Computed properties of CoAu2CuIn (P3m1)

CoAu2CuIn was built from CoAu2AgIn (P3m1; itself made from Au3In2 by substitution) by replacing Ag by Cu.

VASP relaxed the cell in PBEsol, with PBE PAW potentials (Co, Cu, In_d, Au), a 500 eV cutoff, Gaussian smearing of 0.1 eV. That geometry also served for r2SCAN (VASP). A copy was also relaxed with the machine-learned potential MACE-MPA-0.

Computing times, on virtual CPUs of a shared AMD EPYC server
Method | k-points | One run
PBEsol (VASP) | 10×10×7 | not given
r2SCAN (VASP) | 10×10×7 | not given
MACE-MPA-0 | n/a | under 1 s on 1 CPU
PBEsol+DMFT (w2dynamics) | 12×12×8 | 8.3 min on 8 CPUs
One run is the wall time to compute the 5-atom cell from scratch, at fixed geometry with those k-points, plus any analysis of its bands, orbitals and charges, which differs between methods. DMFT's k-points and times are for primitive cells, which can have fewer atoms, and one run covers its bands and all the iterations of its loop.

The density of states is a broadened average over interpolated bands, and can be 20% or more from the value at the Fermi level itself. The spins were started parallel, and another order may lie lower.

The crystal is trigonal, P3m1 (No. 156), with a = 4.260 Å, c = 5.412 Å. Its sites are Co 1b (1/3, 2/3, 0.868); Cu 1b (1/3, 2/3, 0.368); In 1a (0, 0, 0.648); Au 1a (0, 0, 0.167), 1c (2/3, 1/3, 0.949).

Property | Method and value
Formation energy (eV/atom) | PBEsol gives 0.195, MACE-MPA-0 gives 0.181
Spin moment per atom (μB) | PBEsol gives 0.22, r2SCAN gives 0.37
Volume per atom (Å³) | PBEsol gives 17.01, MACE-MPA-0 gives 18.14
Bulk modulus (GPa) | MACE-MPA-0 gives 96
Density of states at E_F (states/eV per atom) | PBEsol gives 0.87, r2SCAN gives 0.44

It has no band gap in PBEsol, and the states at the Fermi level are mainly Co d. Dynamical mean-field theory (PBEsol+DMFT in w2dynamics; U = 7.3 eV and J = 0.88 eV on Co d) describes the paramagnet at 600 K. Such results depend on U and J. The paramagnet is a Fermi liquid. It has a mass enhancement of 2.2 and unscreened d moments of up to 0.9 μB.

At 0 K, MACE-MPA-0 finds a vibration that is very soft or unstable. In PBEsol it is unstable against its elements.